Relaxed structures: WMoS2Te2

The amount of Br in WMoS2Te2 was varied, by putting it in place of one Te atom (site 2 of 2) in cells of 48 and 12 atoms. In each cell the atoms and the lattice relaxed.

WMoS2Te2 (P-3m1), relaxed in vdW-DF3-opt2 (Quantum ESPRESSO):
{"group": "P-3m1", "cell": {"a": 3.335, "c": 26.601}, "sites": [["Mo", "2d", "1/3", "2/3", 0.3634], ["S", "2d", "1/3", "2/3", 0.0565], ["S", "2d", "1/3", "2/3", 0.171], ["Te", "2d", "1/3", "2/3", 0.5656], ["Te", "2d", "1/3", "2/3", 0.7076], ["W", "2d", "1/3", "2/3", 0.8863]]}

WMoS2Te2 (P-3m1), relaxed in optB86b-vdW (VASP):
{"group": "P-3m1", "cell": {"a": 3.334, "c": 26.658}, "sites": [["Mo", "2d", "1/3", "2/3", 0.3641], ["S", "2d", "1/3", "2/3", 0.0572], ["S", "2d", "1/3", "2/3", 0.1715], ["Te", "2d", "1/3", "2/3", 0.5648], ["Te", "2d", "1/3", "2/3", 0.7069], ["W", "2d", "1/3", "2/3", 0.8857]]}

WMoS2Te2 (P-3m1), relaxed in rev-vdW-DF2 (CP2K):
{"group": "P-3m1", "cell": {"a": 3.371, "c": 26.897}, "sites": [["Mo", "2d", "1/3", "2/3", 0.3614], ["S", "2d", "1/3", "2/3", 0.0564], ["S", "2d", "1/3", "2/3", 0.1692], ["Te", "2d", "1/3", "2/3", 0.5675], ["Te", "2d", "1/3", "2/3", 0.7096], ["W", "2d", "1/3", "2/3", 0.8873]]}

Br substituting for Te (site 2 of 2) in WMoS2Te2 (P-3m1), 6.25% Br, spin-polarized, relaxed in r2SCAN+rVV10 (our DFT code):
{"group": "P3m1", "cell": {"a": 6.651, "c": 26.901}, "sites": [["Br", "1a", 0, 0, 0.7116], ["Mo", "1a", 0, 0, 0.3633], ["Mo", "1c", "2/3", "1/3", 0.6375], ["Mo", "3d", 0.1469, 0.2939, 0.6374], ["Mo", "3d", 0.5005, 0.001, 0.3632], ["S", "1a", 0, 0, 0.0573], ["S", "1a", 0, 0, 0.1699], ["S", "1c", "2/3", "1/3", 0.8295], ["S", "1c", "2/3", "1/3", 0.9421], ["S", "3d", 0, 0.5, 0.1699], ["S", "3d", 0.1667, 0.3333, 0.8296], ["S", "3d", 0.1667, 0.3334, 0.9421], ["S", "3d", 0.5, 0, 0.0573], ["Te", "1a", 0, 0, 0.559], ["Te", "1c", "2/3", "1/3", 0.2931], ["Te", "1c", "2/3", "1/3", 0.4335], ["Te", "3d", 0.0047, 0.5024, 0.7056], ["Te", "3d", 0.0083, 0.5042, 0.5703], ["Te", "3d", 0.1666, 0.3332, 0.2934], ["Te", "3d", 0.1671, 0.3342, 0.433], ["W", "1a", 0, 0, 0.8859], ["W", "1c", "2/3", "1/3", 0.1136], ["W", "3d", 0.1667, 0.3333, 0.1136], ["W", "3d", 0.5, 0.0001, 0.8859]]}

Br substituting for Te (site 2 of 2) in WMoS2Te2 (P-3m1), 6.25% Br, spin-polarized, relaxed in rVV10 (our DFT code):
{"group": "P3m1", "cell": {"a": 6.754, "c": 26.92}, "sites": [["Br", "1a", 0, 0, 0.7135], ["Mo", "1a", 0, 0, 0.3629], ["Mo", "1c", "2/3", "1/3", 0.638], ["Mo", "3d", 0.147, 0.294, 0.6378], ["Mo", "3d", 0.5007, 0.0014, 0.3627], ["S", "1a", 0, 0, 0.0562], ["S", "1a", 0, 0, 0.1701], ["S", "1c", "2/3", "1/3", 0.8292], ["S", "1c", "2/3", "1/3", 0.9432], ["S", "3d", 0, 0.5, 0.1701], ["S", "3d", 0.1667, 0.3333, 0.8294], ["S", "3d", 0.1667, 0.3334, 0.9432], ["S", "3d", 0.5, 0, 0.0562], ["Te", "1a", 0, 0, 0.5581], ["Te", "1c", "2/3", "1/3", 0.2914], ["Te", "1c", "2/3", "1/3", 0.4344], ["Te", "3d", 0.0045, 0.5023, 0.7072], ["Te", "3d", 0.0077, 0.5039, 0.5697], ["Te", "3d", 0.1666, 0.3333, 0.2918], ["Te", "3d", 0.1672, 0.3343, 0.4336], ["W", "1a", 0, 0, 0.8863], ["W", "1c", "2/3", "1/3", 0.1131], ["W", "3d", 0.1667, 0.3333, 0.1131], ["W", "3d", 0.5, 0, 0.8863]]}

Br substituting for Te (site 2 of 2) in WMoS2Te2 (P-3m1), 25% Br, relaxed in r2SCAN+rVV10 (our DFT code):
12
Lattice="1.6508 -2.8592 0 1.6508 2.8592 0 0 0 26.9072" pbc="T T T"
S 1.651 0.953 1.525
W 1.651 -0.953 3.045
S 1.651 0.953 4.566
Te 1.651 -0.953 7.891
Mo 1.651 0.953 9.782
Te 1.651 -0.953 11.672
Te 1.651 0.953 15.3
Mo 1.651 -0.953 17.173
Br 1.651 0.953 19.067
S 1.651 -0.953 22.286
W 1.651 0.953 23.808
S 1.651 -0.953 25.329

Br substituting for Te (site 2 of 2) in WMoS2Te2 (P-3m1), 25% Br, relaxed in rVV10 (our DFT code):
12
Lattice="1.6757 -2.9025 0 1.6757 2.9025 0 0 0 26.9519" pbc="T T T"
S 1.676 0.967 1.498
W 1.676 -0.967 3.038
S 1.676 0.967 4.579
Te 1.676 -0.967 7.86
Mo 1.676 0.967 9.783
Te 1.676 -0.967 11.707
Te 1.676 0.967 15.305
Mo 1.676 -0.967 17.212
Br 1.676 0.967 19.146
S 1.676 -0.967 22.32
W 1.676 0.967 23.862
S 1.676 -0.967 25.402

Br substituting for Te (site 2 of 2) in WMoS2Te2 (P-3m1), 25% Br, relaxed in vdW-DF3-opt2 (Quantum ESPRESSO):
12
Lattice="1.6502 -2.8583 0 1.6502 2.8583 0 0 0 26.6854" pbc="T T T"
S 1.65 0.953 1.48
W 1.65 -0.953 3.014
S 1.65 0.953 4.548
Te 1.65 -0.953 7.784
Mo 1.65 0.953 9.689
Te 1.65 -0.953 11.594
Te 1.65 0.953 15.146
Mo 1.65 -0.953 17.039
Br 1.65 0.953 18.937
S 1.65 -0.953 22.092
W 1.65 0.953 23.628
S 1.65 -0.953 25.161

Br substituting for Te (site 2 of 2) in WMoS2Te2 (P-3m1), 25% Br, relaxed in optB86b-vdW (VASP):
12
Lattice="1.6496 -2.8571 0 1.6496 2.8571 0 0 0 26.7432" pbc="T T T"
S 1.65 0.952 1.505
W 1.65 -0.952 3.04
S 1.65 0.952 4.575
Te 1.65 -0.952 7.819
Mo 1.65 0.952 9.728
Te 1.65 -0.952 11.639
Te 1.65 0.952 15.152
Mo 1.65 -0.952 17.051
Br 1.65 0.952 18.952
S 1.65 -0.952 22.13
W 1.65 0.952 23.667
S 1.65 -0.952 25.201

Br substituting for Te (site 2 of 2) in WMoS2Te2 (P-3m1), 25% Br, relaxed in rev-vdW-DF2 (CP2K):
12
Lattice="1.6663 -2.8861 0 1.6663 2.8861 0 0 0 26.9324" pbc="T T T"
S 1.666 0.962 1.496
W 1.666 -0.962 3.022
S 1.666 0.962 4.55
Te 1.666 -0.962 7.811
Mo 1.666 0.962 9.737
Te 1.666 -0.962 11.663
Te 1.666 0.962 15.324
Mo 1.666 -0.962 17.236
Br 1.666 0.962 19.173
S 1.666 -0.962 22.331
W 1.666 0.962 23.862
S 1.666 -0.962 25.389
